Relaxed structures: HfWO5

Biaxial strain was applied to HfWO5 in the (001) plane. Positive strain is tensile. Indices refer to the conventional cell of the ordered crystal (Pm). The atoms and the rest of the lattice relaxed, so that the only stress is the imposed one.

HfWO5 (Pm), relaxed in PBEsol (VASP):
{"group": "Pm", "cell": {"a": 6.384, "b": 3.774, "c": 7.4, "beta": 91.82}, "sites": [["Hf", "1a", 0.0061, 0, 0.2592], ["Hf", "1a", 0.5399, 0, 0.021], ["O", "1a", 0.1604, 0, 0.5269], ["O", "1a", 0.2567, 0, 0.8636], ["O", "1a", 0.3153, 0, 0.2162], ["O", "1a", 0.6725, 0, 0.2886], ["O", "1a", 0.6807, 0, 0.6424], ["O", "1a", 0.8815, 0, 0.9866], ["O", "1b", 0.4443, 0.5, 0.481], ["O", "1b", 0.5544, 0.5, 0.9515], ["O", "1b", 0.962, 0.5, 0.31], ["O", "1b", 0.9722, 0.5, 0.7309], ["W", "1a", 0.0068, 0, 0.7562], ["W", "1a", 0.473, 0, 0.466]]}

HfWO5 (Pm), -1% biaxial strain in the (001) plane, relaxed in r2SCAN (VASP):
{"group": "Pm", "cell": {"a": 6.341, "b": 3.737, "c": 7.464, "beta": 91.25}, "sites": [["Hf", "1a", 0.0061, 0, 0.2606], ["Hf", "1a", 0.5408, 0, 0.0216], ["O", "1a", 0.1587, 0, 0.5276], ["O", "1a", 0.2614, 0, 0.8592], ["O", "1a", 0.3139, 0, 0.214], ["O", "1a", 0.671, 0, 0.2873], ["O", "1a", 0.6773, 0, 0.6415], ["O", "1a", 0.886, 0, 0.9879], ["O", "1b", 0.4399, 0.5, 0.4803], ["O", "1b", 0.5582, 0.5, 0.9495], ["O", "1b", 0.9593, 0.5, 0.3156], ["O", "1b", 0.9683, 0.5, 0.731], ["W", "1a", 0.0102, 0, 0.7576], ["W", "1a", 0.4747, 0, 0.4663]]}

HfWO5 (Pm), -1% biaxial strain in the (001) plane, relaxed in PBEsol (VASP):
{"group": "Pm", "cell": {"a": 6.32, "b": 3.737, "c": 7.446, "beta": 91.56}, "sites": [["Hf", "1a", 0.0049, 0, 0.261], ["Hf", "1a", 0.5405, 0, 0.0209], ["O", "1a", 0.1601, 0, 0.5276], ["O", "1a", 0.2603, 0, 0.8609], ["O", "1a", 0.3141, 0, 0.2147], ["O", "1a", 0.6712, 0, 0.2867], ["O", "1a", 0.6812, 0, 0.6407], ["O", "1a", 0.8851, 0, 0.9882], ["O", "1b", 0.4419, 0.5, 0.4809], ["O", "1b", 0.5585, 0.5, 0.9474], ["O", "1b", 0.9592, 0.5, 0.3183], ["O", "1b", 0.9684, 0.5, 0.7304], ["W", "1a", 0.0072, 0, 0.7567], ["W", "1a", 0.4733, 0, 0.4656]]}

HfWO5 (Pm), +1% biaxial strain in the (001) plane, relaxed in r2SCAN (VASP):
{"group": "Pm", "cell": {"a": 6.469, "b": 3.813, "c": 7.375, "beta": 91.64}, "sites": [["Hf", "1a", 0.0099, 0, 0.2571], ["Hf", "1a", 0.5407, 0, 0.0217], ["O", "1a", 0.1573, 0, 0.5261], ["O", "1a", 0.2552, 0, 0.864], ["O", "1a", 0.3171, 0, 0.2167], ["O", "1a", 0.6738, 0, 0.2914], ["O", "1a", 0.674, 0, 0.6458], ["O", "1a", 0.8794, 0, 0.9849], ["O", "1b", 0.4433, 0.5, 0.4808], ["O", "1b", 0.5505, 0.5, 0.9579], ["O", "1b", 0.9651, 0.5, 0.2968], ["O", "1b", 0.975, 0.5, 0.7324], ["W", "1a", 0.0101, 0, 0.7574], ["W", "1a", 0.4743, 0, 0.467]]}

HfWO5 (Pm), +1% biaxial strain in the (001) plane, relaxed in PBEsol (VASP):
{"group": "Pm", "cell": {"a": 6.448, "b": 3.812, "c": 7.357, "beta": 92.01}, "sites": [["Hf", "1a", 0.0078, 0, 0.2576], ["Hf", "1a", 0.5396, 0, 0.0211], ["O", "1a", 0.1601, 0, 0.5264], ["O", "1a", 0.2538, 0, 0.866], ["O", "1a", 0.3167, 0, 0.2174], ["O", "1a", 0.6736, 0, 0.2903], ["O", "1a", 0.6799, 0, 0.6439], ["O", "1a", 0.8783, 0, 0.9852], ["O", "1b", 0.4459, 0.5, 0.4811], ["O", "1b", 0.5506, 0.5, 0.9557], ["O", "1b", 0.9647, 0.5, 0.301], ["O", "1b", 0.9752, 0.5, 0.7318], ["W", "1a", 0.0068, 0, 0.7562], ["W", "1a", 0.473, 0, 0.4665]]}

HfWO5 (Pm), +2% biaxial strain in the (001) plane, relaxed in r2SCAN (VASP):
{"group": "Pm", "cell": {"a": 6.533, "b": 3.851, "c": 7.336, "beta": 91.66}, "sites": [["Hf", "1a", 0.0125, 0, 0.2558], ["Hf", "1a", 0.5413, 0, 0.0215], ["O", "1a", 0.1552, 0, 0.5252], ["O", "1a", 0.2532, 0, 0.8658], ["O", "1a", 0.3189, 0, 0.2175], ["O", "1a", 0.6705, 0, 0.6483], ["O", "1a", 0.675, 0, 0.2934], ["O", "1a", 0.8767, 0, 0.9838], ["O", "1b", 0.4438, 0.5, 0.4808], ["O", "1b", 0.5474, 0.5, 0.9623], ["O", "1b", 0.9685, 0.5, 0.2862], ["O", "1b", 0.9778, 0.5, 0.7338], ["W", "1a", 0.011, 0, 0.7581], ["W", "1a", 0.4742, 0, 0.4673]]}

HfWO5 (Pm), +2% biaxial strain in the (001) plane, relaxed in PBEsol (VASP):
{"group": "Pm", "cell": {"a": 6.511, "b": 3.85, "c": 7.318, "beta": 92.1}, "sites": [["Hf", "1a", 0.0098, 0, 0.2565], ["Hf", "1a", 0.5397, 0, 0.021], ["O", "1a", 0.159, 0, 0.5258], ["O", "1a", 0.2515, 0, 0.8679], ["O", "1a", 0.318, 0, 0.2182], ["O", "1a", 0.6746, 0, 0.2918], ["O", "1a", 0.678, 0, 0.6455], ["O", "1a", 0.8756, 0, 0.984], ["O", "1b", 0.4467, 0.5, 0.481], ["O", "1b", 0.5473, 0.5, 0.9599], ["O", "1b", 0.9676, 0.5, 0.2918], ["O", "1b", 0.9779, 0.5, 0.7331], ["W", "1a", 0.0073, 0, 0.7567], ["W", "1a", 0.473, 0, 0.4668]]}

HfWO5 (Pm), +2% biaxial strain in the (001) plane, other dimensions held, relaxed in r2SCAN (VASP):
{"group": "Pm", "cell": {"a": 6.533, "b": 3.851, "c": 7.418, "beta": 91.53}, "sites": [["Hf", "1a", 0.0118, 0, 0.2581], ["Hf", "1a", 0.5408, 0, 0.0243], ["O", "1a", 0.1549, 0, 0.5258], ["O", "1a", 0.2556, 0, 0.8644], ["O", "1a", 0.3169, 0, 0.2168], ["O", "1a", 0.6688, 0, 0.6444], ["O", "1a", 0.6738, 0, 0.2921], ["O", "1a", 0.8788, 0, 0.9834], ["O", "1b", 0.4433, 0.5, 0.4775], ["O", "1b", 0.5485, 0.5, 0.9649], ["O", "1b", 0.9669, 0.5, 0.2872], ["O", "1b", 0.979, 0.5, 0.7352], ["W", "1a", 0.013, 0, 0.7599], ["W", "1a", 0.4739, 0, 0.466]]}

HfWO5 (Pm), +2% biaxial strain in the (001) plane, other dimensions held, relaxed in PBEsol (VASP):
{"group": "Pm", "cell": {"a": 6.511, "b": 3.85, "c": 7.4, "beta": 91.86}, "sites": [["Hf", "1a", 0.0094, 0, 0.2581], ["Hf", "1a", 0.5394, 0, 0.0235], ["O", "1a", 0.1582, 0, 0.5263], ["O", "1a", 0.2534, 0, 0.8665], ["O", "1a", 0.3166, 0, 0.2178], ["O", "1a", 0.6737, 0, 0.2905], ["O", "1a", 0.6761, 0, 0.6419], ["O", "1a", 0.8773, 0, 0.9839], ["O", "1b", 0.4462, 0.5, 0.478], ["O", "1b", 0.5479, 0.5, 0.9624], ["O", "1b", 0.9667, 0.5, 0.2926], ["O", "1b", 0.9786, 0.5, 0.7347], ["W", "1a", 0.0093, 0, 0.7583], ["W", "1a", 0.473, 0, 0.4655]]}
